Relaxed structures: Ge2Si

One point defect at a time was put into Ge2Si: Ge-on-Si antisite (site 2 of 4); Si vacancy (site 4 of 4). The perfect cell has 36 atoms. Its lattice was held, and the atoms relaxed.

Ge2Si (P3m1), relaxed in PBEsol (GPAW):
{"group": "P3m1", "cell": {"a": 3.961, "c": 19.367}, "sites": [["Ge", "1a", 0, 0, 0.1244], ["Ge", "1a", 0, 0, 0.497], ["Ge", "1a", 0, 0, 0.6241], ["Ge", "1b", "1/3", "2/3", 0.3327], ["Ge", "1b", "1/3", "2/3", 0.8378], ["Ge", "1c", "2/3", "1/3", 0.2889], ["Ge", "1c", "2/3", "1/3", 0.6675], ["Ge", "1c", "2/3", "1/3", 0.7941], ["Si", "1a", 0, 0, 0.9998], ["Si", "1b", "1/3", "2/3", 0.4566], ["Si", "1b", "1/3", "2/3", 0.9621], ["Si", "1c", "2/3", "1/3", 0.1651]]}

A neutral Ge-on-Si antisite (site 2 of 4) in Ge2Si (P3m1), 36-atom cell, relaxed in PBEsol (GPAW):
{"group": "P31m", "cell": {"a": 6.861, "c": 19.367}, "sites": [["Ge", "1a", 0, 0, 0.038], ["Ge", "1a", 0, 0, 0.1644], ["Ge", "1a", 0, 0, 0.667], ["Ge", "2b", "1/3", "2/3", 0.1623], ["Ge", "2b", "1/3", "2/3", 0.6673], ["Ge", "3c", 0, 0.333, 0.7108], ["Ge", "3c", 0, 0.3339, 0.3329], ["Ge", "3c", 0, 0.3342, 0.2064], ["Ge", "3c", 0, 0.666, 0.875], ["Ge", "3c", 0, 0.6667, 0.5031], ["Ge", "3c", 0, 0.667, 0.3762], ["Si", "1a", 0, 0, 0.5434], ["Si", "2b", "1/3", "2/3", 0.0379], ["Si", "2b", "1/3", "2/3", 0.5435], ["Si", "3c", 0, 0.3329, 0.8345], ["Si", "3c", 0, 0.6615, 0.9994]]}

A neutral Si vacancy (site 4 of 4) in Ge2Si (P3m1), 36-atom cell, relaxed in PBEsol (GPAW):
{"group": "P31m", "cell": {"a": 6.861, "c": 19.367}, "sites": [["Ge", "1a", 0, 0, 0.2026], ["Ge", "1a", 0, 0, 0.3314], ["Ge", "1a", 0, 0, 0.8099], ["Ge", "2b", "1/3", "2/3", 0.2023], ["Ge", "2b", "1/3", "2/3", 0.3303], ["Ge", "2b", "1/3", "2/3", 0.7025], ["Ge", "3c", 0, 0.3321, 0.8649], ["Ge", "3c", 0, 0.3352, 0.3767], ["Ge", "3c", 0, 0.3353, 0.5057], ["Ge", "3c", 0, 0.6661, 0.1566], ["Ge", "3c", 0, 0.7228, 0.6751], ["Si", "2b", "1/3", "2/3", 0.8267], ["Si", "3c", 0, 0.3296, 0.9915], ["Si", "3c", 0, 0.6652, 0.0304], ["Si", "3c", 0, 0.6723, 0.5483]]}
